Relaxed structures: Hf2Nb3C2N3

Films of Hf2Nb3C2N3 with (100) faces were cut to different thicknesses. Each has the bulk's composition, and bare surfaces. Indices refer to the conventional cell of the ordered crystal (C2/m). The in-plane lattice was held at the bulk's, and all atoms relaxed.

Hf2Nb3C2N3 (C2/m), relaxed in r2SCAN:
{"group": "C2/m", "cell": {"a": 10.599, "b": 3.17, "c": 7.76, "beta": 118.97}, "sites": [["C", "4i", 0.202, 0, 0.2968], ["Hf", "4i", 0.0988, 0.5, 0.3961], ["N", "2c", 0, 0, 0.5], ["N", "4i", 0.0931, 0.5, 0.8929], ["Nb", "2a", 0, 0, 0], ["Nb", "4i", 0.2147, 0, 0.82]]}

The (100) surface of Hf2Nb3C2N3 (C2/m), 4.6 Å film, relaxed in r2SCAN:
10
Lattice="7.7667 0 0 0 3.1697 0 0 0 16.8842" pbc="T T F"
C 3.728 1.585 6.702
Nb 0.055 1.585 7.004
Hf 4.999 0 7.211
N 1.181 0 7.668
Nb 2.588 1.585 8.442
N 6.472 1.585 8.442
N 3.995 0 9.216
Hf 0.177 0 9.674
Nb 5.121 1.585 9.88
C 1.448 1.585 10.182

The (100) surface of Hf2Nb3C2N3 (C2/m), 4.6 Å film, relaxed in PBEsol:
10
Lattice="7.7173 0 0 0 3.1542 0 0 0 16.8842" pbc="T T F"
C 3.712 1.577 6.705
Nb 0.062 1.577 7.002
Hf 4.983 0 7.261
N 1.2 0 7.657
Nb 2.572 1.577 8.442
N 6.431 1.577 8.442
N 3.943 0 9.227
Hf 0.161 0 9.623
Nb 5.082 1.577 9.882
C 1.431 1.577 10.179

The (100) surface of Hf2Nb3C2N3 (C2/m), 9.2 Å film, relaxed in r2SCAN:
20
Lattice="7.7667 0 0 0 3.1697 0 0 0 21.4743" pbc="T T F"
C 3.809 1.585 6.748
Nb 0.036 1.585 6.923
Hf 5.031 0 7.418
N 1.239 0 7.507
Nb 2.588 1.585 8.263
N 6.451 1.585 8.456
N 3.867 0 9.308
Hf 0.028 0 9.423
Nb 5.251 1.585 10.25
C 1.376 1.585 10.292
Nb 2.514 0 11.224
C 6.389 0 11.182
Hf 7.737 1.585 12.051
N 3.899 1.585 12.167
N 1.314 0 13.019
Nb 5.177 0 13.211
N 6.526 1.585 13.968
Hf 2.734 1.585 14.056
Nb 7.729 0 14.552
C 3.956 0 14.726

The (100) surface of Hf2Nb3C2N3 (C2/m), 9.2 Å film, relaxed in PBEsol:
20
Lattice="7.7173 0 0 0 3.1542 0 0 0 21.4743" pbc="T T F"
C 3.776 1.577 6.769
Nb 0.043 1.577 6.952
N 1.234 0 7.511
Hf 4.99 0 7.467
Nb 2.558 1.577 8.312
N 6.406 1.577 8.468
N 3.834 0 9.325
Hf 0.017 0 9.426
C 1.371 1.577 10.293
Nb 5.199 1.577 10.251
Nb 2.517 0 11.224
C 6.345 0 11.181
Hf 7.699 1.577 12.048
N 3.881 1.577 12.15
N 1.31 0 13.007
Nb 5.158 0 13.162
Hf 2.725 1.577 14.007
N 6.482 1.577 13.964
Nb 7.672 0 14.522
C 3.94 0 14.706

The (100) surface of Hf2Nb3C2N3 (C2/m), 13.8 Å film, relaxed in r2SCAN:
30
Lattice="7.7667 0 0 0 3.1697 0 0 0 26.0644" pbc="T T F"
C 3.774 1.585 6.744
Nb 0.001 1.585 6.941
Hf 4.976 0 7.432
N 1.204 0 7.483
Nb 2.522 1.585 8.249
N 6.44 1.585 8.432
N 3.853 0 9.29
Hf 7.754 0 9.452
C 1.342 1.585 10.307
Nb 5.217 1.585 10.32
Nb 2.582 0 11.075
C 6.433 0 11.231
N 3.908 1.585 12.094
Hf 7.726 1.585 12.142
N 1.293 0 13.032
Nb 5.177 0 13.032
Hf 2.627 1.585 13.922
N 6.446 1.585 13.97
C 3.921 0 14.834
Nb 0.005 0 14.99
Nb 5.136 1.585 15.744
C 1.245 1.585 15.758
Hf 2.6 0 16.612
N 6.5 0 16.775
N 3.914 1.585 17.632
Nb 0.065 1.585 17.815
N 1.383 0 18.582
Hf 5.377 0 18.633
Nb 2.585 1.585 19.124
C 6.58 1.585 19.321

The (100) surface of Hf2Nb3C2N3 (C2/m), 13.8 Å film, relaxed in PBEsol:
30
Lattice="7.7173 0 0 0 3.1542 0 0 0 26.0644" pbc="T T F"
C 3.753 1.577 6.786
Nb 0.023 1.577 6.986
N 1.213 0 7.517
Hf 4.951 0 7.502
Nb 2.507 1.577 8.321
N 6.398 1.577 8.469
N 3.824 0 9.327
Hf 7.705 0 9.47
C 1.34 1.577 10.329
Nb 5.172 1.577 10.328
Nb 2.572 0 11.123
C 6.384 0 11.237
N 3.891 1.577 12.104
Hf 7.681 1.577 12.146
N 1.285 0 13.032
Nb 5.144 0 13.032
Hf 2.607 1.577 13.919
N 6.396 1.577 13.96
C 3.903 0 14.827
Nb 7.715 0 14.941
C 1.231 1.577 15.736
Nb 5.115 1.577 15.737
Hf 2.583 0 16.595
N 6.464 0 16.738
N 3.89 1.577 17.596
Nb 0.064 1.577 17.743
N 1.357 0 18.548
Hf 5.337 0 18.563
Nb 2.547 1.577 19.078
C 6.534 1.577 19.278

The (100) surface of Hf2Nb3C2N3 (C2/m), 18.4 Å film, relaxed in r2SCAN:
40
Lattice="7.7667 0 0 0 3.1697 0 0 0 30.6546" pbc="T T F"
C 3.796 1.585 6.728
Nb 0.022 1.585 6.922
Hf 5.006 0 7.413
N 1.225 0 7.467
Nb 2.55 1.585 8.236
N 6.45 1.585 8.432
N 3.877 0 9.278
Hf 0.008 0 9.427
C 1.358 1.585 10.3
Nb 5.246 1.585 10.282
Nb 2.598 0 11.068
C 6.44 0 11.21
N 3.899 1.585 12.074
Hf 7.732 1.585 12.137
N 1.313 0 13.016
Nb 5.148 0 13.013
Hf 2.619 1.585 13.944
N 6.473 1.585 13.916
C 3.902 0 14.878
Nb 7.743 0 15.014
Nb 5.199 1.585 15.641
C 1.273 1.585 15.777
Hf 2.556 0 16.711
N 6.469 0 16.739
Nb 0.027 1.585 17.642
N 3.862 1.585 17.638
Hf 5.21 0 18.517
N 1.276 0 18.58
C 6.502 1.585 19.445
Nb 2.577 1.585 19.587
C 3.817 0 20.354
Nb 7.696 0 20.372
Hf 5.167 1.585 21.228
N 1.298 1.585 21.377
N 6.492 0 22.222
Nb 2.625 0 22.418
Hf 0.169 1.585 23.241
N 3.95 1.585 23.187
Nb 5.153 0 23.733
C 1.379 0 23.927

The (100) surface of Hf2Nb3C2N3 (C2/m), 18.4 Å film, relaxed in PBEsol:
40
Lattice="7.7173 0 0 0 3.1542 0 0 0 30.6546" pbc="T T F"
C 3.77 1.577 6.788
Nb 0.043 1.577 6.99
N 1.232 0 7.522
Hf 4.977 0 7.498
Nb 2.534 1.577 8.33
N 6.409 1.577 8.483
N 3.85 0 9.33
Hf 0.005 0 9.468
C 1.355 1.577 10.342
Nb 5.195 1.577 10.314
Nb 2.59 0 11.131
C 6.39 0 11.239
N 3.882 1.577 12.106
Hf 7.687 1.577 12.159
N 1.301 0 13.036
Nb 5.119 0 13.032
N 6.417 1.577 13.929
Hf 2.599 1.577 13.956
C 3.889 0 14.883
Nb 7.687 0 14.985
Nb 5.172 1.577 15.669
C 1.253 1.577 15.772
Hf 2.543 0 16.698
N 6.443 0 16.725
Nb 0.023 1.577 17.623
N 3.842 1.577 17.619
N 1.26 0 18.549
Hf 5.173 0 18.496
C 6.47 1.577 19.416
Nb 2.552 1.577 19.524
C 3.788 0 20.312
Nb 7.664 0 20.34
Hf 5.137 1.577 21.186
N 1.293 1.577 21.325
N 6.451 0 22.171
Nb 2.608 0 22.324
N 3.91 1.577 23.133
Hf 0.165 1.577 23.156
Nb 5.099 0 23.664
C 1.372 0 23.867
